Relaxed structures: CuAlO2

A uniaxial stress strained CuAlO2 along [11-20]. Positive strain is tensile. The atoms and the rest of the lattice relaxed, so that the only stress is the imposed one.

CuAlO2 (R-3m), -0.8% uniaxial strain along [11-20], relaxed in r2SCAN (our DFT code):
{"group": "C2/m", "cell": {"a": 4.936, "b": 2.822, "c": 5.887, "beta": 106.2}, "sites": [["Al", "2d", 0, 0.5, 0.5], ["Cu", "2a", 0, 0, 0], ["O", "4i", 0.1098, 0, 0.3292]]}

CuAlO2 (R-3m), -0.8% uniaxial strain along [11-20], relaxed in PBEsol (our DFT code):
{"group": "C2/m", "cell": {"a": 4.944, "b": 2.827, "c": 5.875, "beta": 106.26}, "sites": [["Al", "2d", 0, 0.5, 0.5], ["Cu", "2a", 0, 0, 0], ["O", "4i", 0.1096, 0, 0.3284]]}

CuAlO2 (R-3m), -0.8% uniaxial strain along [11-20], relaxed in r2SCAN+D4 (our DFT code):
{"group": "C2/m", "cell": {"a": 4.919, "b": 2.812, "c": 5.876, "beta": 106.18}, "sites": [["Al", "2d", 0, 0.5, 0.5], ["Cu", "2a", 0, 0, 0], ["O", "4i", 0.1098, 0, 0.329]]}

CuAlO2 (R-3m), -0.8% uniaxial strain along [11-20], relaxed in AM05 (SIESTA):
{"group": "C2/m", "cell": {"a": 4.949, "b": 2.83, "c": 5.887, "beta": 106.28}, "sites": [["Al", "2d", 0, 0.5, 0.5], ["Cu", "2a", 0, 0, 0], ["O", "4i", 0.1097, 0, 0.3287]]}

CuAlO2 (R-3m), +0.8% uniaxial strain along [11-20], relaxed in r2SCAN (our DFT code):
{"group": "C2/m", "cell": {"a": 4.919, "b": 2.868, "c": 5.877, "beta": 106.23}, "sites": [["Al", "2d", 0, 0.5, 0.5], ["Cu", "2a", 0, 0, 0], ["O", "4i", 0.1098, 0, 0.3297]]}

CuAlO2 (R-3m), +0.8% uniaxial strain along [11-20], relaxed in PBEsol (our DFT code):
{"group": "C2/m", "cell": {"a": 4.927, "b": 2.872, "c": 5.864, "beta": 106.29}, "sites": [["Al", "2d", 0, 0.5, 0.5], ["Cu", "2a", 0, 0, 0], ["O", "4i", 0.1095, 0, 0.3289]]}

CuAlO2 (R-3m), +0.8% uniaxial strain along [11-20], relaxed in r2SCAN+D4 (our DFT code):
{"group": "C2/m", "cell": {"a": 4.901, "b": 2.857, "c": 5.866, "beta": 106.2}, "sites": [["Al", "2d", 0, 0.5, 0.5], ["Cu", "2a", 0, 0, 0], ["O", "4i", 0.1097, 0, 0.3295]]}

CuAlO2 (R-3m), +0.8% uniaxial strain along [11-20], relaxed in AM05 (SIESTA):
{"group": "C2/m", "cell": {"a": 4.933, "b": 2.875, "c": 5.875, "beta": 106.28}, "sites": [["Al", "2d", 0, 0.5, 0.5], ["Cu", "2a", 0, 0, 0], ["O", "4i", 0.1095, 0, 0.3293]]}

CuAlO2 (R-3m), +1.6% uniaxial strain along [11-20], relaxed in r2SCAN (our DFT code):
{"group": "C2/m", "cell": {"a": 4.91, "b": 2.89, "c": 5.872, "beta": 106.25}, "sites": [["Al", "2d", 0, 0.5, 0.5], ["Cu", "2a", 0, 0, 0], ["O", "4i", 0.1098, 0, 0.33]]}

CuAlO2 (R-3m), +1.6% uniaxial strain along [11-20], relaxed in PBEsol (our DFT code):
{"group": "C2/m", "cell": {"a": 4.919, "b": 2.895, "c": 5.858, "beta": 106.31}, "sites": [["Al", "2d", 0, 0.5, 0.5], ["Cu", "2a", 0, 0, 0], ["O", "4i", 0.1094, 0, 0.3291]]}

CuAlO2 (R-3m), +1.6% uniaxial strain along [11-20], relaxed in r2SCAN+D4 (our DFT code):
{"group": "C2/m", "cell": {"a": 4.893, "b": 2.88, "c": 5.861, "beta": 106.21}, "sites": [["Al", "2d", 0, 0.5, 0.5], ["Cu", "2a", 0, 0, 0], ["O", "4i", 0.1097, 0, 0.3297]]}

CuAlO2 (R-3m), +1.6% uniaxial strain along [11-20], relaxed in AM05 (SIESTA):
{"group": "C2/m", "cell": {"a": 4.925, "b": 2.898, "c": 5.87, "beta": 106.31}, "sites": [["Al", "2d", 0, 0.5, 0.5], ["Cu", "2a", 0, 0, 0], ["O", "4i", 0.1094, 0, 0.3295]]}

CuAlO2 (R-3m), +1.6% uniaxial strain along [11-20], other dimensions held, relaxed in r2SCAN (our DFT code):
{"group": "C2/m", "cell": {"a": 4.928, "b": 2.89, "c": 5.882, "beta": 106.22}, "sites": [["Al", "2d", 0, 0.5, 0.5], ["Cu", "2a", 0, 0, 0], ["O", "4i", 0.1101, 0, 0.33]]}

CuAlO2 (R-3m), +1.6% uniaxial strain along [11-20], other dimensions held, relaxed in PBEsol (our DFT code):
{"group": "C2/m", "cell": {"a": 4.936, "b": 2.895, "c": 5.869, "beta": 106.28}, "sites": [["Al", "2d", 0, 0.5, 0.5], ["Cu", "2a", 0, 0, 0], ["O", "4i", 0.1097, 0, 0.3292]]}

CuAlO2 (R-3m), +1.6% uniaxial strain along [11-20], other dimensions held, relaxed in r2SCAN+D4 (our DFT code):
{"group": "C2/m", "cell": {"a": 4.91, "b": 2.88, "c": 5.871, "beta": 106.19}, "sites": [["Al", "2d", 0, 0.5, 0.5], ["Cu", "2a", 0, 0, 0], ["O", "4i", 0.11, 0, 0.3298]]}

CuAlO2 (R-3m), +1.6% uniaxial strain along [11-20], other dimensions held, relaxed in AM05 (SIESTA):
{"group": "C2/m", "cell": {"a": 4.941, "b": 2.898, "c": 5.88, "beta": 106.26}, "sites": [["Al", "2d", 0, 0.5, 0.5], ["Cu", "2a", 0, 0, 0], ["O", "4i", 0.1097, 0, 0.3296]]}
